Trigonal Ag2PbSnCl6 from first principles

This crystal was derived from Na2SrSnCl6 (R3) by replacing Sr by Pb, then replacing Na by Ag.

The geometry is from r2SCAN (our DFT code, 500 eV cutoff) under symmetry constraints. Values from the hybrid HSE06 (VASP), PBEsol (our DFT code) and r2SCAN+SOC (our DFT code) follow a separate relaxation.

Computing times, on virtual CPUs of a shared AMD EPYC server
Method | k-points | One run
r2SCAN (our DFT code) | 5×5×5 | 2.1 min on 1 CPU
PBEsol (our DFT code) | 5×5×5 | 53 s on 1 CPU
r2SCAN+SOC (our DFT code) | 5×5×5 | 2.5 min on 2 CPUs
TM (VASP) | 5×5×5 | not given
HSE06 (VASP) | 2×2×2 | not given
N12-SX (VASP) | 2×2×2 | not given
One run is the wall time to compute the 10-atom cell from scratch, at fixed geometry with those k-points, plus any analysis of its bands, orbitals and charges, which differs between methods. Semilocal runs correct the energies, forces and stresses of HSE06 (VASP) and N12-SX (VASP) for a coarse k-mesh, and a single run's time leaves them out.

The HSE06 k-mesh is coarse, which can put its gap about 0.05 eV off.

{"space_group": "R3 (No. 146, hexagonal axes)", "abc_angstrom": [7.269, 7.269, 18.357], "angles": [90, 90, 120], "sites": [["Ag", "3a", 0, 0, 0.9953], ["Ag", "3a", 0, 0, 0.4894], ["Cl", "9b", 0.0335, 0.3067, 0.1011], ["Cl", "9b", 0.0317, 0.6338, 0.2697], ["Pb", "3a", 0, 0, 0.2005], ["Sn", "3a", 0, 0, 0.6964]]}

Ag has 6 Cl at 2.63 to 2.95 Å; Sn has 6 Cl at 2.70 to 3.06 Å; Pb has 6 Cl at 2.80 to 3.06 Å.

At 0 K, r2SCAN finds no imaginary vibration at the zone centre.

Property | r2SCAN | HSE06 | PBEsol | r2SCAN+SOC
Band gap (eV) | 3.29 | 4.04 | 2.63 | 2.69
Formation energy (eV/atom) | −0.997 | −0.900 | −0.835 | −0.960
Volume per atom (Å³) | 28.00 | 29.07 | 26.68 | 28.10
Mean static permittivity | 19.1 | n/a | 20.8 | n/a
Bulk modulus (GPa) | n/a | n/a | 29 | n/a
Harmonic-mean electron mass (m_e) | 1.043 | 0.877 | 0.939 | n/a

In r2SCAN the gap is nearly direct; the valence edge is mainly Ag d and Cl p; the conduction edge is mainly Pb p and Sn p.